Relaxed structures: Mg2SO

Films of Mg2SO with (110) faces were cut to different thicknesses. Each has the bulk's composition, and bare surfaces. Indices refer to the conventional cell of the ordered crystal (P4/mmm). On the cubic axes of the simpler crystal in which S and O aren't told apart, (110) is of the type {100}. The in-plane lattice was held at the bulk's, and all atoms relaxed.

Mg2SO (P4/mmm), relaxed in PBE (VASP):
{"group": "P4/mmm", "cell": {"a": 3.431, "c": 4.794}, "sites": [["Mg", "1b", 0, 0, 0.5], ["Mg", "1c", 0.5, 0.5, 0], ["O", "1d", 0.5, 0.5, 0.5], ["S", "1a", 0, 0, 0]]}

The (110) surface of Mg2SO (P4/mmm), 4.9 Å film, relaxed in PBE (VASP):
8
Lattice="4.7942 0 0 0 4.8522 0 0 0 15.4286" pbc="T T F"
S 0 2.426 6.09
Mg 0 0 6.62
O 2.397 0 6.725
Mg 2.397 2.426 6.742
Mg 2.397 0 8.687
O 2.397 2.426 8.704
Mg 0 2.426 8.809
S 0 0 9.338

The (110) surface of Mg2SO (P4/mmm), 9.7 Å film, relaxed in PBE (VASP):
16
Lattice="4.7942 0 0 0 4.8522 0 0 0 20.2859" pbc="T T F"
S 0 2.426 6.147
Mg 0 0 6.551
O 2.397 0 6.928
Mg 2.397 2.426 6.967
Mg 0 2.426 8.84
S 0 0 8.988
Mg 2.397 0 9.013
O 2.397 2.426 8.995
O 2.397 0 11.291
S 0 2.426 11.298
Mg 2.397 2.426 11.273
Mg 0 0 11.446
Mg 2.397 0 13.319
O 2.397 2.426 13.358
Mg 0 2.426 13.735
S 0 0 14.139

The (110) surface of Mg2SO (P4/mmm), 14.6 Å film, relaxed in PBE (VASP):
24
Lattice="4.7942 0 0 0 4.8522 0 0 0 25.1432" pbc="T T F"
S 0 2.426 5.812
Mg 0 0 6.248
O 2.397 0 6.489
Mg 2.397 2.426 6.54
Mg 2.397 0 8.474
O 2.397 2.426 8.528
Mg 0 2.426 8.606
S 0 0 8.808
S 0 2.426 11.189
Mg 0 0 11.351
O 2.397 0 11.521
Mg 2.397 2.426 11.61
Mg 2.397 0 13.533
O 2.397 2.426 13.622
Mg 0 2.426 13.792
S 0 0 13.954
S 0 2.426 16.336
Mg 0 0 16.537
O 2.397 0 16.616
Mg 2.397 2.426 16.669
Mg 2.397 0 18.604
O 2.397 2.426 18.654
Mg 0 2.426 18.895
S 0 0 19.331

The (110) surface of Mg2SO (P4/mmm), 19.4 Å film, relaxed in PBE (VASP):
32
Lattice="4.7942 0 0 0 4.8522 0 0 0 30.0005" pbc="T T F"
S 0 2.426 5.892
Mg 0 0 6.279
O 2.397 0 6.668
Mg 2.397 2.426 6.715
Mg 0 2.426 8.606
S 0 0 8.71
O 2.397 2.426 8.744
Mg 2.397 0 8.752
O 2.397 0 11.026
Mg 2.397 2.426 11.036
Mg 0 0 11.14
S 0 2.426 11.073
Mg 2.397 0 13.049
O 2.397 2.426 13.134
Mg 0 2.426 13.572
S 0 0 13.759
S 0 2.426 16.242
Mg 0 0 16.428
O 2.397 0 16.867
Mg 2.397 2.426 16.951
S 0 0 18.927
Mg 0 2.426 18.86
Mg 2.397 0 18.965
O 2.397 2.426 18.974
Mg 2.397 2.426 21.248
O 2.397 0 21.256
S 0 2.426 21.291
Mg 0 0 21.395
Mg 2.397 0 23.286
O 2.397 2.426 23.333
Mg 0 2.426 23.722
S 0 0 24.108
